Tetragonal Cs2LiInCl6 from first principles

Cs2LiInCl6 was modelled from Cs2LiInI6 (P4/mmm; itself made from CsPbI3 by substitution) by replacing I by Cl.

Method
The geometry is from PBEsol (VASP, 520 eV cutoff) under symmetry constraints. Values from the machine-learned potential MACE-MPA-0 follow a separate relaxation.

Computing times, on virtual CPUs of a shared server
Method | k-points | One run
PBEsol (VASP) | 5×5×3 | 3 min on 2 CPUs
MACE-MPA-0 | n/a | under 1 s on 1 CPU
One run is the wall time to compute the 10-atom cell from scratch, at fixed geometry with those k-points, plus any analysis of its bands, orbitals and charges, which differs between methods.

A machine-learned potential finds that this structure, once disturbed, distorts and gains at least 16 meV per atom.

Properties
Band gap (eV): PBEsol gives 1.01
Formation energy (eV/atom): PBEsol gives −1.650, MACE-MPA-0 gives −1.702
Volume per atom (Å³): PBEsol gives 28.01, MACE-MPA-0 gives 32.13
Bulk modulus (GPa): MACE-MPA-0 gives 15
Harmonic-mean electron mass (m_e): PBEsol gives 0.604
Harmonic-mean hole mass (m_e): PBEsol gives 1.74

In PBEsol the gap is indirect; the valence edge is mainly Cl p; the conduction edge is mainly In s and Cl p. Local-orbital revPBE+D3(BJ) in the program CP2K disagrees on the band gap, giving 0.66 eV.

Stability
At 0 K, MACE-MPA-0 finds a vibration that is very soft or unstable.

Structure
The crystal is tetragonal, P4/mmm (No. 123), with a = 5.145 Å, c = 10.581 Å. Its sites are Li 1b (0, 0, 1/2); In 1a (0, 0, 0); Cl 2f (0, 1/2, 0), 2g (0, 0, 0.2275), 2e (0, 1/2, 1/2); Cs 2h (1/2, 1/2, 0.2870). Cs has 4 Cl at 3.42 Å; Li has 6 Cl at 2.57 to 2.88 Å; In has 6 Cl at 2.41 to 2.57 Å.